Relaxed structures: Ta3Mo5C4N4

In Ta3Mo5C4N4, one C atom in 8 (site 3 of 3) was replaced by B or P. All runs used one cell of 32 atoms, in which the atoms and the lattice relaxed.

Ta3Mo5C4N4 (Cm), relaxed in r2SCAN:
{"group": "Cm", "cell": {"a": 10.089, "b": 5.862, "c": 5.722, "beta": 90.02}, "sites": [["C", "2a", 0.1652, 0, 0.2582], ["C", "2a", 0.3331, 0, 0.7601], ["C", "4b", 0.0818, 0.2479, 0.7603], ["Mo", "2a", 0.0005, 0.5, 0.5155], ["Mo", "2a", 0.0065, 0, 0.007], ["Mo", "2a", 0.4997, 0.5, 0.5104], ["Mo", "4b", 0.2466, 0.2385, 0.0068], ["N", "2a", 0.1681, 0.5, 0.2583], ["N", "2a", 0.3316, 0.5, 0.7569], ["N", "4b", 0.417, 0.2502, 0.2573], ["Ta", "2a", 0.0001, 0.5, 0.0134], ["Ta", "4b", 0.2521, 0.2535, 0.5087]]}

Ta3Mo5C4N4 (Cm), relaxed in PBEsol:
{"group": "Cm", "cell": {"a": 10.009, "b": 5.805, "c": 5.713, "beta": 90.01}, "sites": [["C", "2a", 0.1651, 0, 0.7455], ["C", "2a", 0.3327, 0, 0.2387], ["C", "4b", 0.0822, 0.2469, 0.2394], ["Mo", "2a", 0.0003, 0.5, 0.485], ["Mo", "2a", 0.0007, 0, 0.49], ["Mo", "2a", 0.0026, 0, 0.9929], ["Mo", "4b", 0.2486, 0.2452, 0.9933], ["N", "2a", 0.1674, 0.5, 0.7407], ["N", "2a", 0.3327, 0.5, 0.2439], ["N", "4b", 0.4172, 0.2503, 0.741], ["Ta", "2a", 0, 0.5, 0.9865], ["Ta", "4b", 0.2513, 0.2519, 0.4918]]}

Ta3Mo5C4N4 (Cm), relaxed in HSE06:
{"group": "Cm", "cell": {"a": 10.016, "b": 5.828, "c": 5.697, "beta": 90.03}, "sites": [["C", "2a", 0.1651, 0, 0.2564], ["C", "2a", 0.3327, 0, 0.7608], ["C", "4b", 0.0816, 0.2471, 0.7607], ["Mo", "2a", 0.0004, 0.5, 0.5152], ["Mo", "2a", 0.0057, 0, 0.0067], ["Mo", "2a", 0.4996, 0.5, 0.5101], ["Mo", "4b", 0.2468, 0.2399, 0.0067], ["N", "2a", 0.1683, 0.5, 0.2583], ["N", "2a", 0.3319, 0.5, 0.7568], ["N", "4b", 0.4175, 0.2508, 0.2581], ["Ta", "2a", 0.0001, 0.5, 0.0139], ["Ta", "4b", 0.252, 0.2533, 0.5084]]}

B substituting for C (site 3 of 3) in Ta3Mo5C4N4 (Cm), 1 in 8, relaxed in r2SCAN:
32
Lattice="0 -5.8777 0 -5.049 2.9389 -5.7321 5.0531 -2.9389 -5.7357" pbc="T T T"
Ta -0.025 -2.939 -11.369
N 0.839 -4.412 -9.991
N 0.839 -1.466 -9.991
Ta -2.536 -4.374 -8.568
Ta -2.536 -1.504 -8.568
Ta 2.5 -7.329 -8.55
Mo 0.012 -5.878 -8.54
Ta 2.5 -4.427 -8.55
Mo 0.01 -2.939 -8.51
N 1.704 -5.878 -7.133
C -0.826 -4.423 -7.107
N -3.349 -2.939 -7.143
C 1.694 -2.939 -7.107
C -0.826 -1.455 -7.107
B -3.366 0 -7.09
Mo 2.563 -4.342 -5.699
Ta 0.006 -2.939 -5.658
Mo 4.981 -2.939 -5.702
Mo 2.563 -1.535 -5.699
Mo -2.473 -1.43 -5.686
Mo -0.068 0 -5.693
Mo -2.473 1.43 -5.686
N 3.348 -5.878 -4.257
N 0.835 -4.409 -4.258
C 3.386 -2.939 -4.262
N 0.835 -1.468 -4.258
C -1.675 0 -4.26
N -1.695 -2.939 -4.234
Mo 0.004 -5.878 -2.804
Mo -0.003 -2.939 -2.788
C -0.824 -4.422 -1.373
C -0.824 -1.456 -1.373

B substituting for C (site 3 of 3) in Ta3Mo5C4N4 (Cm), 1 in 8, relaxed in PBEsol:
32
Lattice="0 -5.8192 0 -5.008 2.9096 -5.7261 5.0117 -2.9096 -5.7294" pbc="T T T"
Ta -0.024 -2.91 -11.357
Mo -0.025 0 -11.42
N 0.831 -4.368 -9.971
N 0.831 -1.452 -9.971
Ta -2.506 -4.337 -8.562
Ta -2.506 -1.482 -8.562
Ta 2.49 -4.374 -8.542
Mo 0.006 -2.91 -8.503
Ta 2.49 -1.445 -8.542
Mo -0.001 0 -8.533
N 1.679 -5.819 -7.128
C -0.823 -4.386 -7.098
N -3.33 -2.91 -7.134
C 1.683 -2.91 -7.096
C -0.823 -1.433 -7.098
B -3.335 0 -7.081
Mo -2.476 -4.37 -5.677
Mo 2.521 -4.335 -5.694
Ta 0.009 -2.91 -5.652
Mo 2.521 -1.484 -5.694
Mo -2.476 -1.449 -5.677
Mo -0.026 0 -5.688
C 3.36 -2.91 -4.278
C -1.656 0 -4.274
N 3.327 -5.819 -4.248
N 0.827 -4.366 -4.243
N -1.674 -2.91 -4.23
N 0.827 -1.454 -4.243
Mo -0.01 -2.91 -2.79
Mo -0.007 0 -2.803
C -0.819 -4.382 -1.37
C -0.819 -1.437 -1.37

B substituting for C (site 3 of 3) in Ta3Mo5C4N4 (Cm), 1 in 8, relaxed in HSE06:
32
Lattice="0 -5.8448 0 -5.0111 2.9224 -5.7103 5.0158 -2.9224 -5.7145" pbc="T T T"
Ta -0.028 -2.922 -11.323
N 0.827 -4.39 -9.948
N 0.827 -1.455 -9.948
Ta 2.483 -7.289 -8.518
Mo 0.015 -5.845 -8.508
Ta 2.483 -4.401 -8.518
Ta -2.515 -4.349 -8.538
Mo 0.011 -2.922 -8.481
Ta -2.515 -1.496 -8.538
N 1.69 -5.845 -7.106
C -0.819 -4.404 -7.077
N -3.329 -2.922 -7.115
C 1.687 -2.922 -7.078
C -0.819 -1.441 -7.077
B -3.34 0 -7.059
Mo 2.545 -4.326 -5.678
Mo 4.949 -2.922 -5.682
Mo 2.545 -1.519 -5.678
Mo -2.455 -1.428 -5.663
Mo -0.061 0 -5.673
Mo -2.455 1.428 -5.663
Ta 0.009 -2.922 -5.636
C 3.36 -2.922 -4.256
C -1.662 0 -4.255
N 3.318 -5.845 -4.241
N 0.823 -4.387 -4.237
N -1.683 -2.922 -4.223
N 0.823 -1.458 -4.237
Mo 0.007 -5.845 -2.794
Mo 0 -2.922 -2.783
C -0.814 -4.402 -1.367
C -0.814 -1.443 -1.367

P substituting for C (site 3 of 3) in Ta3Mo5C4N4 (Cm), 1 in 8, relaxed in r2SCAN:
32
Lattice="0 -5.9022 0 -5.0741 2.9511 -5.7681 5.1004 -2.9511 -5.7913" pbc="T T T"
Ta -0.086 -2.951 -11.407
N 0.853 -4.437 -10.053
N 0.853 -1.465 -10.053
Ta 2.527 -4.43 -8.621
Mo 0.036 -2.951 -8.562
Ta 2.527 -1.472 -8.621
Mo 0 0 -8.601
N 1.721 -5.902 -7.218
C -0.8 -4.437 -7.16
N -3.349 -2.951 -7.217
C 1.718 -2.951 -7.174
C -0.8 -1.465 -7.16
P -3.348 0 -7.109
Mo 2.578 -4.367 -5.769
Mo 5.027 -2.951 -5.758
Mo 2.578 -1.535 -5.769
Mo -2.442 -4.32 -5.685
Ta 0.028 -2.951 -5.703
Mo -2.442 -1.582 -5.685
Mo -0.053 0 -5.733
N 3.371 -5.902 -4.319
N 0.854 -4.435 -4.296
C 3.416 -2.951 -4.334
N 0.854 -1.467 -4.296
C -1.663 0 -4.298
N -1.674 -2.951 -4.207
Ta 2.574 -7.317 -2.925
Ta 2.574 -4.488 -2.925
Mo -0.057 -2.951 -2.826
Mo 0 0 -2.833
C -0.842 -4.442 -1.379
C -0.842 -1.46 -1.379

P substituting for C (site 3 of 3) in Ta3Mo5C4N4 (Cm), 1 in 8, relaxed in PBEsol:
32
Lattice="0 -5.8512 0 -5.0324 2.9256 -5.7607 5.0525 -2.9256 -5.7786" pbc="T T T"
Ta -0.079 -2.926 -11.388
N 0.843 -4.397 -10.031
N 0.843 -1.454 -10.031
Ta -2.477 -4.329 -8.681
Ta -2.477 -1.522 -8.681
Ta 2.511 -4.391 -8.603
Mo 0.027 -2.926 -8.55
Ta 2.511 -1.46 -8.603
Mo -0.001 0 -8.59
N 1.69 -5.851 -7.192
N -3.33 -2.926 -7.195
C 1.701 -2.926 -7.156
C -0.804 -4.402 -7.147
C -0.804 -1.449 -7.147
P -3.327 0 -7.11
Mo 2.536 -4.356 -5.756
Mo 2.536 -1.496 -5.756
Mo -2.448 -4.295 -5.667
Ta 0.027 -2.926 -5.695
Mo 5.021 -2.926 -5.744
Mo -2.448 -1.556 -5.667
Mo -0.023 0 -5.726
N 3.343 -5.851 -4.308
N 0.84 -4.397 -4.284
C 3.388 -2.926 -4.336
N 0.84 -1.454 -4.284
C -1.651 0 -4.293
N -1.662 -2.926 -4.22
Mo -0.063 -2.926 -2.837
Mo -0.001 0 -2.828
C -0.836 -4.409 -1.377
C -0.836 -1.442 -1.377

P substituting for C (site 3 of 3) in Ta3Mo5C4N4 (Cm), 1 in 8, relaxed in HSE06:
32
Lattice="0 -5.8717 0 -5.0376 2.9358 -5.7467 5.0594 -2.9358 -5.7659" pbc="T T T"
Ta -0.092 -2.936 -11.361
N 0.838 -4.419 -10.009
N 0.838 -1.453 -10.009
Ta 2.505 -4.407 -8.587
Ta 2.505 -1.465 -8.587
Mo 0 0 -8.566
Mo 0.035 -2.936 -8.533
N 1.701 -5.872 -7.183
N -3.333 -2.936 -7.178
C -0.797 -4.418 -7.129
C 1.71 -2.936 -7.144
C -0.797 -1.454 -7.129
P -3.319 0 -7.076
Mo 2.556 -4.352 -5.744
Mo -2.433 -4.285 -5.663
Ta 0.03 -2.936 -5.68
Mo 4.992 -2.936 -5.737
Mo -2.433 -1.587 -5.663
Mo 2.556 -1.52 -5.744
Mo -0.047 0 -5.711
N 3.339 -5.872 -4.3
N 0.841 -4.415 -4.274
C 3.386 -2.936 -4.322
N 0.841 -1.457 -4.274
C -1.652 0 -4.292
N -1.656 -2.936 -4.195
Ta 2.551 -7.281 -2.914
Ta 2.551 -4.463 -2.914
Mo -0.054 -2.936 -2.819
Mo 0.003 0 -2.824
C -0.831 -4.423 -1.374
C -0.831 -1.449 -1.374
